Relaxed structures: CdZn2S2Se

In CdZn2S2Se, every Cd atom was replaced by Mg or Pb. Each began in the structure of CdZn2S2Se, and the atoms and the lattice relaxed within its symmetry.

CdZn2S2Se (I-4m2), relaxed in PBEsol (VASP):
{"group": "I-4m2", "cell": {"a": 3.951, "c": 16.955}, "sites": [["Cd", "2a", 0, 0, 0], ["S", "4f", 0, 0.5, 0.5917], ["Se", "2c", 0, 0.5, 0.25], ["Zn", "4e", 0, 0, 0.3338]]}

CdZn2S2Se (I-4m2), relaxed in LDA (GPAW):
{"group": "I-4m2", "cell": {"a": 3.895, "c": 16.725}, "sites": [["Cd", "2a", 0, 0, 0], ["S", "4f", 0, 0.5, 0.5917], ["Se", "2c", 0, 0.5, 0.25], ["Zn", "4e", 0, 0, 0.3339]]}

MgZn2S2Se (I-4m2), relaxed in LDA (GPAW):
{"group": "I-4m2", "cell": {"a": 3.872, "c": 16.474}, "sites": [["Mg", "2a", 0, 0, 0], ["S", "4f", 0, 0.5, 0.5872], ["Se", "2c", 0, 0.5, 0.25], ["Zn", "4e", 0, 0, 0.3358]]}

PbZn2S2Se (I-4m2), held on the lattice of CdZn2S2Se, relaxed in PBEsol (VASP):
{"group": "I-4m2", "cell": {"a": 3.95, "c": 16.955}, "sites": [["Pb", "2a", 0, 0, 0], ["S", "4f", 0, 0.5, 0.609], ["Se", "2c", 0, 0.5, 0.25], ["Zn", "4e", 0, 0, 0.3258]]}
